Sr2ZnCd3Pb2Si2 (C2)

This crystal was derived from SrZn2GeSi (I4mm) by replacing 75% of the Zn by Cd in an ordered pattern, then replacing Ge by Pb.

Method
Structure relaxed by r2SCAN in a DFT program. Relaxed separately: PBEsol, the machine-learned potential PET-OMat-S and the hybrid HISS.

Computing times, on virtual CPUs of a shared AMD EPYC server
Method | k-points | One run
r2SCAN | 6×6×5 | 3.9 min on 1 CPU
PBEsol | 6×6×5 | 2.3 min on 1 CPU
r2SCAN+SOC | 6×6×5 | 4 min on 4 CPUs
HSE06 | 6×6×5 | 1.8 min on 8 CPUs
HISS | 6×6×5 | 2.4 min on 8 CPUs
PET-OMat-S | n/a | under 1 s on 1 CPU
One run is the wall time to compute the 10-atom cell from scratch, at fixed geometry with those k-points, plus any analysis of its bands, orbitals and charges, which differs between methods.

A machine-learned potential finds that this structure, once disturbed, distorts and gains at least 9 meV per atom. HISS tends to make a metal's bands too wide and its moments too large, so a GGA is often nearer to measurement. HISS is a doubly range-separated hybrid on PBE, with exact exchange only at middle range. The density of states is a broadened average over interpolated bands, and can be 20% or more from the value at the Fermi level itself.

Structure
The crystal is monoclinic (C2). Its primitive cell in extended XYZ format, in Å:
10
Lattice="-2.2627 -2.2725 -6.2151 2.2627 2.2725 -6.2151 4.5145 -4.5342 0" pbc="T T T"
Si 2.213 -2.325 -10.93
Si 4.559 -4.476 -4.715
Cd 2.26 0.003 -3.109
Cd 2.255 -4.537 -3.326
Cd 2.26 0.003 -9.255
Zn 4.517 -2.264 -3.565
Pb 4.25 -4.467 -7.54
Pb 2.522 -2.334 -1.324
Sr 0.056 -0.117 -12.285
Sr 2.202 -2.15 -6.07

Properties
Property | r2SCAN | PBEsol | PET-OMat-S | HISS
Formation energy (eV/atom) | −0.225 | −0.196 | −0.170 | n/a
Volume per atom (Å³) | 25.51 | 24.74 | 26.30 | 25.41
Density of states at E_F (states/eV per atom) | 0.39 | 0.38 | n/a | 0.32
Highest phonon at Γ (cm⁻¹) | 250 | 261 | 239 | n/a

It has no band gap in r2SCAN. It has none in HSE06 or HISS either.

Stability
At 0 K, r2SCAN finds it unstable, with imaginary vibration at the zone centre (down to 31i cm⁻¹), though PBEsol finds no imaginary vibration at the zone centre.